Relaxed structures: Ti2Co3Al3

One point defect at a time was put into Ti2Co3Al3: Al vacancy (12-fold site); Co vacancy (next to 2 Al, 6 Co and 4 Ti). The perfect cell has 32 atoms. Its lattice was held, and the atoms relaxed.

Ti2Co3Al3 (P4mm), relaxed in r2SCAN+rVV10:
{"group": "P4mm", "cell": {"a": 3.759, "c": 7.387}, "sites": [["Al", "1b", 0.5, 0.5, 0.0425], ["Al", "2c", 0, 0.5, 0.7332], ["Co", "1b", 0.5, 0.5, 0.4885], ["Co", "2c", 0, 0.5, 0.2589], ["Ti", "1a", 0, 0, 0.0194], ["Ti", "1a", 0, 0, 0.4654]]}

A neutral Al vacancy (12-fold site) in Ti2Co3Al3 (P4mm), 32-atom cell, relaxed in r2SCAN:
{"group": "Imm2", "cell": {"a": 7.535, "b": 7.535, "c": 14.805}, "sites": [["Al", "2a", 0, 0, 0.1375], ["Al", "2a", 0, 0, 0.6344], ["Al", "2b", 0, 0.5, 0.6318], ["Al", "4c", 0.2439, 0.5, 0.4799], ["Al", "4c", 0.2497, 0.5, 0.9763], ["Al", "8e", 0.2431, 0.2614, 0.1333], ["Co", "2a", 0, 0, 0.3674], ["Co", "2a", 0, 0, 0.8739], ["Co", "2b", 0, 0.5, 0.3709], ["Co", "2b", 0, 0.5, 0.8756], ["Co", "4c", 0.2401, 0, 0.7585], ["Co", "4c", 0.2489, 0.5, 0.7565], ["Co", "8e", 0.2497, 0.2503, 0.3706], ["Ti", "4d", 0, 0.2403, 0.9871], ["Ti", "4d", 0, 0.2444, 0.4901], ["Ti", "4d", 0, 0.2546, 0.7658], ["Ti", "4d", 0, 0.2659, 0.2653]]}

A neutral Al vacancy (12-fold site) in Ti2Co3Al3 (P4mm), 32-atom cell, relaxed in PBEsol:
{"group": "Imm2", "cell": {"a": 7.511, "b": 7.511, "c": 14.755}, "sites": [["Al", "2a", 0, 0, 0.1374], ["Al", "2a", 0, 0, 0.6348], ["Al", "2b", 0, 0.5, 0.632], ["Al", "4c", 0.244, 0.5, 0.4799], ["Al", "4c", 0.2486, 0.5, 0.9771], ["Al", "8e", 0.2413, 0.2636, 0.1334], ["Co", "2a", 0, 0, 0.3677], ["Co", "2a", 0, 0, 0.8734], ["Co", "2b", 0, 0.5, 0.3707], ["Co", "2b", 0, 0.5, 0.8745], ["Co", "4c", 0.2405, 0, 0.7589], ["Co", "4c", 0.2494, 0.5, 0.7566], ["Co", "8e", 0.2496, 0.2499, 0.3702], ["Ti", "4d", 0, 0.2404, 0.9866], ["Ti", "4d", 0, 0.2441, 0.4898], ["Ti", "4d", 0, 0.2544, 0.7659], ["Ti", "4d", 0, 0.2647, 0.2659]]}

A neutral Al vacancy (12-fold site) in Ti2Co3Al3 (P4mm), 32-atom cell, relaxed in r2SCAN+rVV10:
{"group": "Imm2", "cell": {"a": 7.518, "b": 7.518, "c": 14.774}, "sites": [["Al", "2a", 0, 0, 0.1374], ["Al", "2a", 0, 0, 0.6343], ["Al", "2b", 0, 0.5, 0.6318], ["Al", "4c", 0.2441, 0.5, 0.4801], ["Al", "4c", 0.2496, 0.5, 0.9766], ["Al", "8e", 0.2428, 0.2618, 0.1332], ["Co", "2a", 0, 0, 0.3674], ["Co", "2a", 0, 0, 0.8738], ["Co", "2b", 0, 0.5, 0.371], ["Co", "2b", 0, 0.5, 0.8753], ["Co", "4c", 0.2403, 0, 0.7586], ["Co", "4c", 0.2491, 0.5, 0.7565], ["Co", "8e", 0.2497, 0.2503, 0.3705], ["Ti", "4d", 0, 0.2406, 0.9871], ["Ti", "4d", 0, 0.2445, 0.4901], ["Ti", "4d", 0, 0.2545, 0.7657], ["Ti", "4d", 0, 0.2659, 0.2652]]}

A neutral Co vacancy (next to 2 Al, 6 Co and 4 Ti) in Ti2Co3Al3 (P4mm), 32-atom cell, relaxed in r2SCAN:
{"group": "Imm2", "cell": {"a": 7.535, "b": 7.535, "c": 14.805}, "sites": [["Al", "2a", 0, 0, 0.1356], ["Al", "2a", 0, 0, 0.6217], ["Al", "2b", 0, 0.5, 0.1494], ["Al", "2b", 0, 0.5, 0.6404], ["Al", "4c", 0.2008, 0, 0.4371], ["Al", "4c", 0.2305, 0, 0.9879], ["Al", "8e", 0.2442, 0.2503, 0.1376], ["Co", "2a", 0, 0, 0.8736], ["Co", "2b", 0, 0.5, 0.3707], ["Co", "2b", 0, 0.5, 0.8675], ["Co", "4c", 0.2443, 0.5, 0.7572], ["Co", "4c", 0.2498, 0, 0.7546], ["Co", "8e", 0.241, 0.2301, 0.8721], ["Ti", "4d", 0, 0.22, 0.2828], ["Ti", "4d", 0, 0.2336, 0.7648], ["Ti", "4d", 0, 0.2748, 0.4926], ["Ti", "4d", 0, 0.2817, 0.989]]}

A neutral Co vacancy (next to 2 Al, 6 Co and 4 Ti) in Ti2Co3Al3 (P4mm), 32-atom cell, relaxed in PBEsol:
{"group": "Imm2", "cell": {"a": 7.511, "b": 7.511, "c": 14.755}, "sites": [["Al", "2a", 0, 0, 0.1487], ["Al", "2a", 0, 0, 0.6404], ["Al", "2b", 0, 0.5, 0.1359], ["Al", "2b", 0, 0.5, 0.6215], ["Al", "4c", 0.2018, 0.5, 0.4402], ["Al", "4c", 0.2297, 0.5, 0.9877], ["Al", "8e", 0.2442, 0.2489, 0.1373], ["Co", "2a", 0, 0, 0.37], ["Co", "2a", 0, 0, 0.8669], ["Co", "2b", 0, 0.5, 0.8725], ["Co", "4c", 0.2454, 0, 0.7576], ["Co", "4c", 0.2495, 0, 0.2547], ["Co", "8e", 0.2412, 0.2699, 0.8717], ["Ti", "4d", 0, 0.2176, 0.9884], ["Ti", "4d", 0, 0.224, 0.4926], ["Ti", "4d", 0, 0.266, 0.7647], ["Ti", "4d", 0, 0.2802, 0.2829]]}

A neutral Co vacancy (next to 2 Al, 6 Co and 4 Ti) in Ti2Co3Al3 (P4mm), 32-atom cell, relaxed in r2SCAN+rVV10:
{"group": "Imm2", "cell": {"a": 7.518, "b": 7.518, "c": 14.774}, "sites": [["Al", "2a", 0, 0, 0.1493], ["Al", "2a", 0, 0, 0.6403], ["Al", "2b", 0, 0.5, 0.1355], ["Al", "2b", 0, 0.5, 0.6215], ["Al", "4c", 0.201, 0.5, 0.438], ["Al", "4c", 0.2304, 0.5, 0.988], ["Al", "8e", 0.2442, 0.2494, 0.1374], ["Co", "2a", 0, 0, 0.3705], ["Co", "2a", 0, 0, 0.8674], ["Co", "2b", 0, 0.5, 0.8735], ["Co", "4c", 0.2443, 0, 0.7573], ["Co", "4c", 0.2499, 0.5, 0.7547], ["Co", "8e", 0.2409, 0.2698, 0.872], ["Ti", "4d", 0, 0.2182, 0.989], ["Ti", "4d", 0, 0.2249, 0.4926], ["Ti", "4d", 0, 0.2663, 0.7646], ["Ti", "4d", 0, 0.2803, 0.2828]]}
